Tetragonal HfRu2In from first principles

The starting structure is a calculated one from the Alexandria database (agm001221627).

r2SCAN: meta-GGA DFT (our DFT code), gave the structure
HSE06: hybrid DFT (our DFT code), relaxed for itself

Computing times, on virtual CPUs of a shared AMD EPYC server
Method | k-points | One run
r2SCAN (our DFT code) | 8×8×11 | 32 s on 1 CPU
mBEEF (VASP) | 8×8×11 | not given
rSCAN (GPAW) | 8×8×11 | not given
HSE06 (our DFT code) | 7×7×9 | 28 s on 4 CPUs
PBEsol+DMFT (w2dynamics) | 16×12×12 | not given
One run is the wall time to compute the 4-atom cell from scratch, at fixed geometry with those k-points, plus any analysis of its bands, orbitals and charges, which differs between methods. DMFT's k-points and times are for primitive cells, which can have fewer atoms, and one run covers its bands and all the iterations of its loop.

The plasma energy is the unscreened one, from the bands' slopes on the Fermi surface, which was sampled on a fine grid of its own, and not on the k-mesh. It is not the plasmon's energy, which is shifted by transitions between bands. Among metals that have been measured, Drude fits to optical data mostly come within 10% of such values for simple and noble metals. They are up to about 40% lower for transition metals and their compounds, and lower still for strongly correlated ones. The mean over directions is a root mean square. Spin-orbit coupling can matter with Hf: in tests on metals with 5d elements, it lowered the plasma energy by 5% typically and 17% at most. The resistivity is only the part that phonons cause in a perfect, ordered crystal, by the Boltzmann equation with harmonic phonons and no thermal expansion. In tests, half of 74 compounds measured 1.1 to 2 times r2SCAN's value, or 1.2 to 2.1 times PBEsol's, in part from their defects. A quarter measured more, carbides often several times as much, and a few about a third less than was computed. Spin-orbit coupling is left out, and can matter with Hf: in tests with Ta, W, Re, Ir and Pt, leaving it out put the resistivity 4 to 36% low. The mean over directions is the inverse of the mean conductivity, and is near a polycrystal's value. HSE06 tends to make a metal's bands too wide and its moments too large, so a GGA is often nearer to measurement.

Formation energy (eV/atom): r2SCAN gives −0.500, HSE06 gives −0.608
Volume per atom (Å³): r2SCAN gives 16.47, HSE06 gives 16.37
Resistivity from phonons at 300 K (mean over directions), in μΩ cm: r2SCAN gives 11.07
Drude plasma energy (mean over directions), in eV: r2SCAN gives 4.67

It has no band gap in r2SCAN, and the states at the Fermi level are mainly Ru d. It has none in HSE06 either. Dynamical mean-field theory (PBEsol+DMFT in w2dynamics; U = 4.7 eV and J = 0.62 eV on Ru d) describes the paramagnet at 600 K. Such results depend on U and J. The paramagnet is a Fermi liquid. It has a mass enhancement of 1.1 and no large unscreened d moment.

At 0 K, r2SCAN finds no imaginary vibration in a supercell of 144 atoms.

data_HfRu2In
_symmetry_space_group_name_H-M 'P4/mmm'
_symmetry_Int_Tables_number 123
_cell_length_a 4.489
_cell_length_b 4.489
_cell_length_c 3.27
_cell_angle_alpha 90
_cell_angle_beta 90
_cell_angle_gamma 90
loop_
_atom_site_label
_atom_site_fract_x
_atom_site_fract_y
_atom_site_fract_z
Ru1 0 0.5 0.5
In1 0.5 0.5 0
Hf1 0 0 0